Relaxed structures: Sc5SbSe5

The outermost plane of Sc on both faces of a (100) film of Sc5SbSe5 was replaced by Al, In or Bi. The film has 22 atoms in its cell. They relaxed, at the in-plane lattice that an earlier step gave it.

A (100) film of Sc5SbSe5, about 12 Å thick (on the ordered crystal's own axes), relaxed in PBEsol:
22
Lattice="5.4745 0 0 0 7.6876 0 0 0 22.6697" pbc="T T F"
Se 2.737 0.1 6.377
Se 2.737 3.848 6.372
Sc 0 0.296 6.725
Sc 0 3.658 6.732
Sc 2.737 5.813 8.145
Sb 0 5.824 8.417
Se 0 1.974 8.623
Se 2.737 0.058 10.263
Se 2.737 3.926 10.331
Sc 0 0.117 10.501
Sc 0 3.843 10.482
Sc 2.737 1.93 12.168
Sc 2.737 5.891 12.187
Se 0 5.808 12.339
Se 0 1.989 12.407
Se 2.737 0.072 14.047
Sb 2.737 3.91 14.253
Sc 0 3.921 14.525
Sc 2.737 1.751 15.944
Sc 2.737 6.076 15.938
Se 0 1.946 16.293
Se 0 5.886 16.297

A (100) film of Sc5SbSe5, about 12 Å thick (on the ordered crystal's own axes), with Al for the outermost Sc, relaxed in PBEsol:
22
Lattice="5.4745 0 0 0 7.6876 0 0 0 22.9244" pbc="T T F"
Se 2.737 0.158 6.299
Se 2.737 3.78 6.31
Al 0 0.3 6.793
Al 0 3.656 6.824
Sc 2.737 5.813 7.838
Sb 0 5.837 8.486
Se 0 1.963 8.703
Se 2.737 0.041 10.437
Se 2.737 3.94 10.49
Sc 0 0.109 10.6
Sc 0 3.851 10.558
Sc 2.737 1.937 12.324
Se 0 5.794 12.434
Sc 2.737 5.883 12.366
Se 0 2.005 12.487
Se 2.737 0.083 14.221
Sb 2.737 3.897 14.438
Sc 0 3.921 15.086
Al 2.737 1.747 16.131
Al 2.737 6.078 16.1
Se 0 1.888 16.626
Se 0 5.954 16.614

A (100) film of Sc5SbSe5, about 12 Å thick (on the ordered crystal's own axes), with In for the outermost Sc, relaxed in PBEsol:
22
Lattice="5.4745 0 0 0 7.6876 0 0 0 22.9244" pbc="T T F"
Se 2.737 0.096 6.065
Se 2.737 3.834 6.085
In 0 0.299 6.478
In 0 3.652 6.519
Sc 2.737 5.814 7.731
Sb 0 5.84 8.471
Se 0 1.957 8.758
Se 2.737 0.038 10.444
Sc 0 3.842 10.541
Se 2.737 3.944 10.502
Sc 0 0.117 10.579
Sc 2.737 1.93 12.345
Se 0 5.79 12.422
Sc 2.737 5.892 12.384
Se 0 2.009 12.481
Se 2.737 0.09 14.167
Sb 2.737 3.894 14.454
Sc 0 3.92 15.194
In 2.737 1.747 16.447
In 2.737 6.082 16.405
Se 0 5.9 16.839
Se 0 1.95 16.86

A (100) film of Sc5SbSe5, about 12 Å thick (on the ordered crystal's own axes), with Bi for the outermost Sc, relaxed in PBEsol:
22
Lattice="5.4745 0 0 0 7.6876 0 0 0 22.9244" pbc="T T F"
Bi 0 4.976 5.651
Se 2.737 0.947 5.944
Bi 0 1.843 6.129
Se 2.737 4.73 6.478
Sc 2.737 6.893 7.815
Sb 0 5.827 8.379
Se 0 2.075 8.768
Sc 0 0.079 10.431
Se 2.737 0.102 10.512
Sc 0 3.915 10.577
Se 2.737 3.852 10.622
Sc 2.737 5.819 12.347
Se 0 5.882 12.303
Se 0 1.945 12.412
Sc 2.737 1.968 12.494
Se 2.737 7.659 14.157
Sb 2.737 3.907 14.545
Sc 0 2.841 15.109
Se 0 5.004 16.447
Bi 2.737 0.203 16.795
Se 0 1.1 16.98
Bi 2.737 4.758 17.274
